Relaxed structures: BaCaAg2P2

In BaCaAg2P2, every Ag atom was replaced by Li, Cu or Au. Each began in the structure of BaCaAg2P2, and the atoms and the lattice relaxed within its symmetry.

BaCaAg2P2 (P-3m1), relaxed in PBEsol (VASP):
{"group": "P-3m1", "cell": {"a": 4.356, "c": 8.183}, "sites": [["Ag", "2d", "1/3", "2/3", 0.2828], ["Ba", "1a", 0, 0, 0], ["Ca", "1b", 0, 0, 0.5], ["P", "2d", "1/3", "2/3", 0.7293]]}

BaCaAg2P2 (P-3m1), relaxed in r2SCAN-L (VASP):
{"group": "P-3m1", "cell": {"a": 4.434, "c": 8.213}, "sites": [["Ag", "2d", "1/3", "2/3", 0.2851], ["Ba", "1a", 0, 0, 0], ["Ca", "1b", 0, 0, 0.5], ["P", "2d", "1/3", "2/3", 0.7293]]}

BaCaAg2P2 (P-3m1), relaxed in HISS (our DFT code):
{"group": "P-3m1", "cell": {"a": 4.423, "c": 8.265}, "sites": [["Ag", "2d", "1/3", "2/3", 0.2833], ["Ba", "1a", 0, 0, 0], ["Ca", "1b", 0, 0, 0.5], ["P", "2d", "1/3", "2/3", 0.7306]]}

BaCaLi2P2 (P-3m1), relaxed in PBEsol (VASP):
{"group": "P-3m1", "cell": {"a": 4.388, "c": 7.68}, "sites": [["Ba", "1a", 0, 0, 0], ["Ca", "1b", 0, 0, 0.5], ["Li", "2d", "1/3", "2/3", 0.3214], ["P", "2d", "1/3", "2/3", 0.716]]}

BaCaLi2P2 (P-3m1), relaxed in r2SCAN-L (VASP):
{"group": "P-3m1", "cell": {"a": 4.388, "c": 7.826}, "sites": [["Ba", "1a", 0, 0, 0], ["Ca", "1b", 0, 0, 0.5], ["Li", "2d", "1/3", "2/3", 0.3158], ["P", "2d", "1/3", "2/3", 0.7167]]}

BaCaLi2P2 (P-3m1), relaxed in HISS (our DFT code):
{"group": "P-3m1", "cell": {"a": 4.4, "c": 7.838}, "sites": [["Ba", "1a", 0, 0, 0], ["Ca", "1b", 0, 0, 0.5], ["Li", "2d", "1/3", "2/3", 0.3152], ["P", "2d", "1/3", "2/3", 0.7177]]}

BaCaCu2P2 (P-3m1), relaxed in PBEsol (VASP):
{"group": "P-3m1", "cell": {"a": 4.056, "c": 8.44}, "sites": [["Ba", "1a", 0, 0, 0], ["Ca", "1b", 0, 0, 0.5], ["Cu", "2d", "1/3", "2/3", 0.2759], ["P", "2d", "1/3", "2/3", 0.7265]]}

BaCaCu2P2 (P-3m1), relaxed in r2SCAN-L (VASP):
{"group": "P-3m1", "cell": {"a": 4.11, "c": 8.454}, "sites": [["Ba", "1a", 0, 0, 0], ["Ca", "1b", 0, 0, 0.5], ["Cu", "2d", "1/3", "2/3", 0.2773], ["P", "2d", "1/3", "2/3", 0.7261]]}

BaCaCu2P2 (P-3m1), relaxed in HISS (our DFT code):
{"group": "P-3m1", "cell": {"a": 4.144, "c": 8.401}, "sites": [["Ba", "1a", 0, 0, 0], ["Ca", "1b", 0, 0, 0.5], ["Cu", "2d", "1/3", "2/3", 0.2782], ["P", "2d", "1/3", "2/3", 0.728]]}

BaCaAu2P2 (P-3m1), relaxed in PBEsol (VASP):
{"group": "P-3m1", "cell": {"a": 4.295, "c": 8.396}, "sites": [["Au", "2d", "1/3", "2/3", 0.2781], ["Ba", "1a", 0, 0, 0], ["Ca", "1b", 0, 0, 0.5], ["P", "2d", "1/3", "2/3", 0.732]]}

BaCaAu2P2 (P-3m1), relaxed in r2SCAN-L (VASP):
{"group": "P-3m1", "cell": {"a": 4.381, "c": 8.392}, "sites": [["Au", "2d", "1/3", "2/3", 0.2805], ["Ba", "1a", 0, 0, 0], ["Ca", "1b", 0, 0, 0.5], ["P", "2d", "1/3", "2/3", 0.7322]]}

BaCaAu2P2 (P-3m1), relaxed in HISS (our DFT code):
{"group": "P-3m1", "cell": {"a": 4.331, "c": 8.48}, "sites": [["Au", "2d", "1/3", "2/3", 0.278], ["Ba", "1a", 0, 0, 0], ["Ca", "1b", 0, 0, 0.5], ["P", "2d", "1/3", "2/3", 0.7334]]}

BaCaAu2P2 (P-3m1), held on the lattice of BaCaAg2P2, relaxed in r2SCAN (our DFT code):
{"group": "P-3m1", "cell": {"a": 4.417, "c": 8.279}, "sites": [["Au", "2d", "1/3", "2/3", 0.281], ["Ba", "1a", 0, 0, 0], ["Ca", "1b", 0, 0, 0.5], ["P", "2d", "1/3", "2/3", 0.7309]]}

BaCaAu2P2 (P-3m1), held on the lattice of BaCaAg2P2, relaxed in PBEsol (VASP):
{"group": "P-3m1", "cell": {"a": 4.356, "c": 8.183}, "sites": [["Au", "2d", "1/3", "2/3", 0.2803], ["Ba", "1a", 0, 0, 0], ["Ca", "1b", 0, 0, 0.5], ["P", "2d", "1/3", "2/3", 0.7313]]}

BaCaAu2P2 (P-3m1), held on the lattice of BaCaAg2P2, relaxed in r2SCAN-L (VASP):
{"group": "P-3m1", "cell": {"a": 4.434, "c": 8.213}, "sites": [["Au", "2d", "1/3", "2/3", 0.2821], ["Ba", "1a", 0, 0, 0], ["Ca", "1b", 0, 0, 0.5], ["P", "2d", "1/3", "2/3", 0.732]]}

BaCaAu2P2 (P-3m1), held on the lattice of BaCaAg2P2, relaxed in HISS (our DFT code):
{"group": "P-3m1", "cell": {"a": 4.423, "c": 8.265}, "sites": [["Au", "2d", "1/3", "2/3", 0.28], ["Ba", "1a", 0, 0, 0], ["Ca", "1b", 0, 0, 0.5], ["P", "2d", "1/3", "2/3", 0.7332]]}
